Relaxed structures: Nb2CoIrNi8

A uniaxial stress strained Nb2CoIrNi8 along [100]. Positive strain is tensile. Indices refer to the conventional cell of the ordered crystal (P-4m2). On the cubic axes of the simpler crystal in which Co and Ir aren't told apart, [100] is of the type <110>. The atoms and the rest of the lattice relaxed, so that the only stress is the imposed one.

Nb2CoIrNi8 (P-4m2), spin-polarized, relaxed in PBEsol (VASP):
{"group": "P-4m2", "cell": {"a": 4.629, "c": 6.548}, "sites": [["Co", "1c", 0.5, 0.5, 0.5], ["Ir", "1a", 0, 0, 0], ["Nb", "2g", 0, 0.5, 0.2482], ["Ni", "4j", 0, 0.2531, 0.6231], ["Ni", "4k", 0.2502, 0.5, 0.872]]}

Nb2CoIrNi8 (P-4m2), -1.6% uniaxial strain along [100], spin-polarized, relaxed in PBEsol (VASP):
{"group": "Pmm2", "cell": {"a": 4.555, "b": 4.647, "c": 6.583}, "sites": [["Co", "1b", 0, 0.5, 0.7497], ["Ir", "1c", 0.5, 0, 0.2498], ["Nb", "1a", 0, 0, 0.002], ["Nb", "1d", 0.5, 0.5, 0.4996], ["Ni", "2e", 0.2472, 0, 0.6267], ["Ni", "2f", 0.25, 0.5, 0.1222], ["Ni", "2g", 0, 0.2501, 0.3778], ["Ni", "2h", 0.5, 0.2535, 0.8728]]}

Nb2CoIrNi8 (P-4m2), -0.8% uniaxial strain along [100], spin-polarized, relaxed in PBEsol (VASP):
{"group": "Pmm2", "cell": {"a": 4.592, "b": 4.638, "c": 6.566}, "sites": [["Co", "1b", 0, 0.5, 0.7499], ["Ir", "1c", 0.5, 0, 0.2499], ["Nb", "1a", 0, 0, 0.0019], ["Nb", "1d", 0.5, 0.5, 0.4989], ["Ni", "2e", 0.2471, 0, 0.6268], ["Ni", "2f", 0.2499, 0.5, 0.1221], ["Ni", "2g", 0, 0.2502, 0.3779], ["Ni", "2h", 0.5, 0.2533, 0.873]]}

Nb2CoIrNi8 (P-4m2), +0.8% uniaxial strain along [100], spin-polarized, relaxed in PBEsol (VASP):
{"group": "Pmm2", "cell": {"a": 4.62, "b": 4.666, "c": 6.531}, "sites": [["Co", "1c", 0.5, 0, 0.2498], ["Ir", "1b", 0, 0.5, 0.7499], ["Nb", "1a", 0, 0, 0.9983], ["Nb", "1d", 0.5, 0.5, 0.5024], ["Ni", "2e", 0.2503, 0, 0.6219], ["Ni", "2f", 0.2529, 0.5, 0.1268], ["Ni", "2g", 0, 0.2468, 0.373], ["Ni", "2h", 0.5, 0.2496, 0.8781]]}

Nb2CoIrNi8 (P-4m2), +1.6% uniaxial strain along [100], spin-polarized, relaxed in PBEsol (VASP):
{"group": "Pmm2", "cell": {"a": 4.612, "b": 4.703, "c": 6.514}, "sites": [["Co", "1c", 0.5, 0, 0.2497], ["Ir", "1b", 0, 0.5, 0.7498], ["Nb", "1a", 0, 0, 0.9984], ["Nb", "1d", 0.5, 0.5, 0.503], ["Ni", "2e", 0.2504, 0, 0.6218], ["Ni", "2f", 0.2527, 0.5, 0.1267], ["Ni", "2g", 0, 0.2466, 0.3729], ["Ni", "2h", 0.5, 0.2495, 0.8782]]}

Nb2CoIrNi8 (P-4m2), +1.6% uniaxial strain along [100], other dimensions held, spin-polarized, relaxed in PBEsol (VASP):
{"group": "Pmm2", "cell": {"a": 4.629, "b": 4.703, "c": 6.548}, "sites": [["Co", "1c", 0.5, 0, 0.2497], ["Ir", "1b", 0, 0.5, 0.7498], ["Nb", "1a", 0, 0, 0.998], ["Nb", "1d", 0.5, 0.5, 0.5033], ["Ni", "2e", 0.2503, 0, 0.6219], ["Ni", "2f", 0.2527, 0.5, 0.1267], ["Ni", "2g", 0, 0.2467, 0.373], ["Ni", "2h", 0.5, 0.2496, 0.8781]]}
